Relaxed structures: LaFeSi

Films of LaFeSi with (100) faces were cut to different thicknesses. Each has the bulk's composition, and bare surfaces. Indices refer to the conventional cell of the ordered crystal (P4/nmm). The in-plane lattice was held at the bulk's, and all atoms relaxed.

The (100) surface of LaFeSi (P4/nmm), 4.0 Å film, relaxed in PBEsol (doubtful):
6
Lattice="4.0457 0 0 0 7.0238 0 0 0 15.0229" pbc="T T F"
La 0 2.106 6.423
Si 0 5.582 6.544
Fe 2.023 6.657 6.962
Fe 0 0.367 8.061
Si 2.023 1.442 8.479
La 2.023 4.918 8.6

The (100) surface of LaFeSi (P4/nmm), 16.2 Å film, relaxed in PBEsol (doubtful):
24
Lattice="4.0457 0 0 0 7.0238 0 0 0 27.1606" pbc="T T F"
La 0 1.741 6.226
Si 0 5.898 6.455
Fe 2.023 6.934 6.701
La 2.023 4.817 8.42
Fe 0 0.066 8.541
Si 2.023 1.175 8.562
Si 0 5.949 10.524
Fe 2.023 0.026 10.55
La 0 2.245 10.574
Fe 0 0.004 12.568
Si 2.023 1.104 12.573
La 2.023 4.845 12.554
La 0 2.179 14.607
Si 0 5.92 14.587
Fe 2.023 7.02 14.593
Si 2.023 1.074 16.637
La 2.023 4.779 16.586
Fe 0 6.997 16.611
Si 0 5.848 18.599
Fe 2.023 6.957 18.619
La 0 2.207 18.741
Fe 0 0.09 20.46
Si 2.023 1.125 20.706
La 2.023 5.283 20.935
